BaLaPd2Ga2 (P-3m1)

This crystal was built from BaYPd2Ga2 (P-3m1) by replacing Y by La.

Our DFT code relaxed the cell in r2SCAN, with our DFT code's soft PAW datasets, plane waves to 500 eV, Gaussian smearing of 0.1 eV. A copy was also relaxed with the hybrid HSE06 (our DFT code).

Computing times, on virtual CPUs of a shared AMD EPYC server
Method | k-points | One run
r2SCAN (our DFT code) | 9×9×5 | 52 s on 1 CPU
r2SCAN+SOC (our DFT code) | 9×9×5 | 1.9 min on 1 CPU
SCAN+rVV10 (VASP) | 9×9×5 | not given
HSE06 (our DFT code) | 7×7×4 | 50 s on 4 CPUs
PBEsol+DMFT (w2dynamics) | 10×10×4 | not given
One run is the wall time to compute the 6-atom cell from scratch, at fixed geometry with those k-points, plus any analysis of its bands, orbitals and charges, which differs between methods. DMFT's k-points and times are for primitive cells, which can have fewer atoms, and one run covers its bands and all the iterations of its loop.

The plasma energy is the unscreened one, from the bands' slopes on the Fermi surface, which was sampled on a fine grid of its own, and not on the k-mesh. It is not the plasmon's energy, which is shifted by transitions between bands. Among metals that have been measured, Drude fits to optical data mostly come within 10% of such values for simple and noble metals. They are up to about 40% lower for transition metals and their compounds, and lower still for strongly correlated ones. The mean over directions is a root mean square. The product ρλ of resistivity and mean free path follows from the Fermi surface alone, which was sampled on a fine grid of its own, and not on the k-mesh. It assumes one mean free path λ for all electrons, and gives neither ρ nor λ by itself. The smaller it is, the less resistivity a thin film's or wire's surfaces add. As a guide to real films it is rough: among metals that have been measured, fits to resistivity against thickness match it for some, and are larger for most, at times tenfold. The mean over directions is a harmonic one. HSE06 tends to make a metal's bands too wide and its moments too large, so a GGA is often nearer to measurement.

The crystal is trigonal (P-3m1). Its primitive cell in POSCAR format:
BaLaPd2Ga2
1.0
4.4599 0 0
-2.2299 3.8624 0
0 0 8.7465
Ga La Pd Ba
2 1 2 1
Direct
0.3333 0.6667 0.7263
0.6667 0.3333 0.2737
0 0 0.5
0.3333 0.6667 0.2817
0.6667 0.3333 0.7183
0 0 0

At 0 K, HSE06 finds no imaginary vibration at the zone centre.

Property | Method and value
Formation energy (eV/atom) | r2SCAN gives −0.750, HSE06 gives −0.805
Volume per atom (Å³) | r2SCAN gives 25.11, HSE06 gives 25.06
Drude plasma energy (mean over directions), in eV | r2SCAN gives 4.18
Resistivity times mean free path, ρλ (mean over directions), in 10⁻¹⁶ Ω m² | r2SCAN gives 15.8

It has no band gap in r2SCAN. It has none in HSE06 either. Dynamical mean-field theory (PBEsol+DMFT in w2dynamics; U = 5.1 eV and J = 0.7 eV on Pd d; no 4f states) describes the paramagnet at 600 K. Such results depend on U and J. The paramagnet is a Fermi liquid. It has a mass enhancement of 1.0 and no large unscreened d moment.